Relaxed structures: TiSi

In TiSi, one Si atom in 16 was replaced by Ga, Ge or Sn. All runs used one cell of 32 atoms, in which the atoms and the lattice relaxed.

Ga substituting for Si in TiSi (Pnma), 1 in 16, relaxed in PBEsol:
32
Lattice="-6.4738 0 -4.9739 6.4773 0 -4.9785 0.0018 -7.2447 -4.9762" pbc="T T T"
Si 0.31 -6.339 -11.704
Si -2.959 -6.339 -10.681
Ga 3.544 -6.339 -10.724
Ti -1.139 -4.535 -10.595
Ti -5.335 -6.339 -9.305
Ti 1.126 -6.339 -9.291
Ti 1.143 -2.715 -9.309
Si -3.521 -4.529 -9.223
Si 2.959 -4.529 -9.226
Ti -2.069 -6.339 -8.159
Si -0.281 -4.524 -8.19
Si 6.19 -4.53 -8.188
Si -0.286 -0.904 -8.185
Ti 4.384 -6.339 -8.081
Ti -2.095 -2.721 -8.104
Ti 4.381 -2.713 -8.106
Ti -4.393 -4.496 -6.832
Ti 2.093 -4.532 -6.821
Ti -4.383 -0.902 -6.819
Ti 2.082 -0.937 -6.834
Si 0.268 -6.339 -6.727
Si -6.189 -2.718 -6.733
Si 0.287 -2.716 -6.735
Si -2.954 -2.714 -5.701
Si 3.522 -2.72 -5.703
Ti -1.115 -4.493 -5.609
Ti -1.141 -0.898 -5.618
Ti 5.361 -0.94 -5.611
Ti 1.142 -2.718 -4.333
Si -3.523 -0.904 -4.247
Si 2.958 -0.904 -4.25
Si -0.282 -0.909 -3.214

Ge substituting for Si in TiSi (Pnma), 1 in 16, relaxed in PBEsol:
32
Lattice="-6.4677 0 -4.9703 6.4691 0 -4.972 0.0007 -7.2494 -4.9711" pbc="T T T"
Si 0.288 -6.343 -11.7
Si -2.95 -6.343 -10.672
Ge 3.542 -6.343 -10.709
Ti -1.138 -4.533 -10.584
Ti -5.33 -6.343 -9.298
Ti 1.136 -6.343 -9.296
Ti 1.136 -2.713 -9.302
Si -3.521 -4.532 -9.211
Si 2.941 -4.513 -9.196
Si -0.28 -4.53 -8.185
Si 6.179 -4.532 -8.183
Si -0.289 -0.905 -8.182
Ti -2.073 -6.343 -8.138
Ti 4.374 -6.343 -8.09
Ti -2.093 -2.724 -8.097
Ti 4.376 -2.713 -8.098
Ti -4.387 -4.512 -6.819
Ti 2.092 -4.531 -6.808
Ti -4.377 -0.906 -6.807
Ti 2.082 -0.925 -6.82
Si 0.286 -6.343 -6.728
Si -6.183 -2.719 -6.73
Si 0.285 -2.718 -6.731
Si -2.948 -2.717 -5.697
Si 3.52 -2.72 -5.698
Ti -1.12 -4.51 -5.608
Ti -1.139 -0.904 -5.613
Ti 5.349 -0.927 -5.609
Ti 1.135 -2.724 -4.331
Si -3.521 -0.905 -4.24
Si 2.94 -0.924 -4.225
Si -0.28 -0.907 -3.213

Sn substituting for Si in TiSi (Pnma), 1 in 16, relaxed in PBEsol:
32
Lattice="-6.4962 0 -4.9943 6.5005 0 -4.9999 0.0021 -7.3051 -4.9971" pbc="T T T"
Si 0.317 -6.392 -11.755
Sn 3.587 -6.392 -10.823
Si -2.976 -6.392 -10.737
Ti -1.14 -4.577 -10.641
Ti 1.133 -2.714 -9.357
Ti -5.357 -6.392 -9.344
Ti 1.131 -6.392 -9.322
Si -3.535 -4.572 -9.26
Si 2.94 -4.505 -9.205
Ti -2.017 -6.392 -8.293
Si -0.264 -4.554 -8.226
Si 6.2 -4.574 -8.215
Si -0.298 -0.905 -8.212
Ti 4.392 -6.392 -8.101
Ti -2.096 -2.757 -8.134
Ti 4.403 -2.722 -8.137
Ti -4.441 -4.475 -6.876
Ti 2.058 -1.003 -6.879
Si 0.271 -6.392 -6.758
Ti 2.087 -4.566 -6.826
Si -6.217 -2.746 -6.773
Si 0.281 -2.733 -6.776
Ti -4.411 -0.913 -6.824
Si 3.537 -2.753 -5.723
Si -2.961 -2.726 -5.721
Ti -1.071 -4.47 -5.62
Ti 5.427 -1.009 -5.623
Ti -1.142 -0.901 -5.644
Ti 1.131 -2.764 -4.36
Si -3.537 -0.906 -4.263
Si 2.937 -0.974 -4.208
Si -0.266 -0.925 -3.229
